Orthorhombic B4P3Bi from first principles

B4P3Bi was modelled from B4P3Sb (Amm2; itself made from BP by substitution) by replacing Sb by Bi.

Method
Structure relaxed by r2SCAN in the program VASP. Also run on that structure: the hybrid HSE06 (VASP). Relaxed separately: PBEsol (VASP) and the machine-learned potential SevenNet-l3i5.

Computing times, on virtual CPUs of a shared Intel Xeon server
Method | k-points | One run
r2SCAN (VASP) | 12×7×7 | 4.7 min on 1 CPU
PBEsol (VASP) | 12×7×7 | 2.1 min on 1 CPU
revTPSS (VASP) | 12×7×7 | 4.5 min on 1 CPU
HSE06 (VASP) | 6×4×4 | 4 min on 12 CPUs
SevenNet-l3i5 | n/a | under 1 s on 1 CPU
One run is the wall time to compute the 8-atom cell from scratch, at fixed geometry with those k-points, plus any analysis of its bands, orbitals and charges, which differs between methods.

Spin-orbit coupling is left out of the properties listed below, though the crystal holds Bi. The formation energy's elemental references include orthorhombic P. The density of states is a broadened average over interpolated bands, and can be 20% or more from the value at the Fermi level itself.

Structure
{"space_group": "Amm2 (No. 38)", "abc_angstrom": [3.361, 6.766, 9.592], "angles": [90, 90, 90], "sites": [["B", "4d", 0, 0.2723, 0.2399], ["B", "2b", 0.5, 0, 0.5243], ["B", "2b", 0.5, 0, 0.9978], ["P", "4e", 0.5, 0.2567, 0.1259], ["P", "2a", 0, 0, 0.8713], ["Bi", "2a", 0, 0, 0.375]]}

Properties
Property | Method and value
Band gap (eV) | r2SCAN gives 0.11, HSE06 gives 0.54, PBEsol gives 0.00
Formation energy (eV/atom) | r2SCAN gives 0.023, PBEsol gives 0.054, SevenNet-l3i5 gives 0.014
Volume per atom (Å³) | r2SCAN gives 13.63, PBEsol gives 13.48, SevenNet-l3i5 gives 13.66
Bulk modulus (GPa) | r2SCAN gives 139, PBEsol gives 139, SevenNet-l3i5 gives 133
Density of states at E_F (states/eV per atom) | PBEsol gives 0.03
Shear modulus (GPa) | r2SCAN gives 124, PBEsol gives 113, SevenNet-l3i5 gives 98

Stability
At 0 K, PBEsol finds no imaginary vibration at the zone centre. In r2SCAN it is unstable against its elements.